Relaxed structures: VPt2

Films of VPt2 with (010) faces were cut to different thicknesses. Each has the bulk's composition, and bare surfaces. The in-plane lattice was held at the bulk's, and all atoms relaxed.

The (010) surface of VPt2 (Immm), 3.8 Å film, relaxed in PBEsol (Quantum ESPRESSO):
6
Lattice="8.2927 0 0 0 2.7079 0 0 0 14.8897" pbc="T T F"
Pt 1.961 1.354 6.243
Pt 6.331 1.354 6.243
V 0 0 7.121
V 4.146 1.354 7.769
Pt 2.185 0 8.647
Pt 6.108 0 8.647

The (010) surface of VPt2 (Immm), 5.7 Å film, relaxed in PBEsol (Quantum ESPRESSO):
9
Lattice="8.2927 0 0 0 2.7079 0 0 0 16.7795" pbc="T T F"
Pt 1.364 1.354 6.524
Pt 6.928 1.354 6.524
V 4.146 1.354 6.634
V 0 0 8.39
Pt 2.816 0 8.39
Pt 5.477 0 8.39
V 4.146 1.354 10.145
Pt 1.364 1.354 10.256
Pt 6.928 1.354 10.256

The (010) surface of VPt2 (Immm), 7.6 Å film, relaxed in PBEsol (Quantum ESPRESSO):
12
Lattice="8.2927 0 0 0 2.7079 0 0 0 18.6692" pbc="T T F"
Pt 1.396 1.354 6.505
Pt 6.896 1.354 6.505
V 4.146 1.354 6.664
V 0 0 8.314
Pt 2.825 0 8.411
Pt 5.468 0 8.411
Pt 1.321 1.354 10.258
Pt 6.971 1.354 10.258
V 4.146 1.354 10.355
V 0 0 12.005
Pt 2.75 0 12.164
Pt 5.543 0 12.164

The (010) surface of VPt2 (Immm), 9.4 Å film, relaxed in PBEsol (Quantum ESPRESSO):
15
Lattice="8.2927 0 0 0 2.7079 0 0 0 20.559" pbc="T T F"
Pt 1.382 1.354 6.5
Pt 6.91 1.354 6.5
V 4.146 1.354 6.667
V 0 0 8.322
Pt 2.811 0 8.404
Pt 5.482 0 8.404
Pt 1.317 1.354 10.279
V 4.146 1.354 10.279
Pt 6.976 1.354 10.279
V 0 0 12.237
Pt 2.811 0 12.155
Pt 5.482 0 12.155
V 4.146 1.354 13.892
Pt 1.382 1.354 14.059
Pt 6.91 1.354 14.059
